Crystal record: ReMo4P5 (Amm2)

ReMo4P5 was built from WMo4P5 (Amm2; itself made from MoP by substitution) by replacing W by Re.

How was it computed?
The geometry is from PBEsol (VASP, 450 eV cutoff) under symmetry constraints. Values from the machine-learned potential PET-OMat-S follow a separate relaxation.

Computing times, on virtual CPUs of a shared server
Method | k-points | One run
PBEsol (VASP) | 11×10×10 | 3.2 min on 8 CPUs
r2SCAN (VASP) | 11×10×10 | 2.2 min on 16 CPUs
PET-OMat-S | n/a | under 1 s on 1 CPU
One run is the wall time to compute the 10-atom cell from scratch, at fixed geometry with those k-points, plus any analysis of its bands, orbitals and charges, which differs between methods.

The density of states is a broadened average over interpolated bands, and can be 20% or more from the value at the Fermi level itself. The formation energy's elemental references include orthorhombic P.

Where are the atoms?
The crystal is orthorhombic (Amm2). Its primitive cell in JSON:
{"lattice_angstrom": [[-3.1529, 0.0, 0.0], [0.0, 3.2138, 0.0], [0.0, -1.6069, -13.9006]], "species": ["P", "P", "P", "P", "P", "Mo", "Mo", "Mo", "Mo", "Re"], "fractional": [[0.5, 0.9333, 0.8667], [0.5, 0.3335, 0.667], [0.5, 0.7335, 0.467], [0.5, 0.1336, 0.2671], [0.5, 0.5327, 0.0655], [0.0, 0.0006, 0.0011], [0.0, 0.4004, 0.8007], [0.0, 0.7998, 0.5997], [0.0, 0.1998, 0.3996], [0.0, 0.5995, 0.1989]]}

What does the calculation predict?
Method | Formation energy (eV/atom) | Volume per atom (Å³) | Bulk modulus (GPa) | Density of states at E_F (states/eV per atom)
PBEsol | −0.652 | 14.08 | n/a | 0.36
PET-OMat-S | −0.585 | 14.42 | 217 | n/a

It has no band gap in PBEsol, and the states at the Fermi level are mainly Mo d.

What is known of its stability?
At 0 K, PET-OMat-S finds no imaginary vibration in a supercell of 40 atoms.